GeZn2O3 (P63mc)

GeZn2O3 was modelled from CdZn2O3 (P63mc; itself made from ZnO by substitution) by replacing Cd by Ge.

The geometry is from PBEsol (our DFT code, 420 eV cutoff) under symmetry constraints. Single-point runs followed with the hybrid PBE0@PBE (GPAW). Values from the machine-learned potential MACE-MPA-0 follow a separate relaxation.

Computing times, on virtual CPUs of a shared Intel Xeon (Granite Rapids) server
Method | k-points | One run
PBEsol (our DFT code) | 9×9×2 | 68 s on 1 CPU
r2SCAN (our DFT code) | 9×9×2 | 43 s on 1 CPU
PBE0@PBE (GPAW) | 5×5×1 | not given
MACE-MPA-0 | n/a | under 1 s on 1 CPU
One run is the wall time to compute the 12-atom cell from scratch, at fixed geometry with those k-points, plus any analysis of its bands, orbitals and charges, which differs between methods.

A machine-learned potential finds that this structure, once disturbed, distorts and gains at least 78 meV per atom.

The crystal is hexagonal (P63mc). Its primitive cell in fractional coordinates:
a, b, c = 3.25, 3.25, 17.175 Å; α, β, γ = 90°, 90°, 120°
O 0.6667 0.3333 0.7059
O 0.3333 0.6667 0.8537
O 0.6667 0.3333 0.3537
O 0.3333 0.6667 0.5574
O 0.6667 0.3333 0.0574
O 0.3333 0.6667 0.2059
Zn 0.6667 0.3333 0.8252
Zn 0.3333 0.6667 0.6778
Zn 0.6667 0.3333 0.1778
Zn 0.3333 0.6667 0.3252
Ge 0.3333 0.6667 0.9997
Ge 0.6667 0.3333 0.4997

Method | Band gap (eV) | Formation energy (eV/atom) | Volume per atom (Å³) | Harmonic-mean electron mass (m_e)
PBEsol | 0.77 | −1.175 | 13.09 | 0.271
PBE0@PBE | 2.53 | n/a | n/a | n/a
MACE-MPA-0 | n/a | −1.312 | 13.96 | n/a

In PBEsol the gap is indirect; the valence edge is mainly O p and Ge s.

At 0 K, PBEsol finds it unstable, with imaginary vibration at the zone centre (down to 46i cm⁻¹).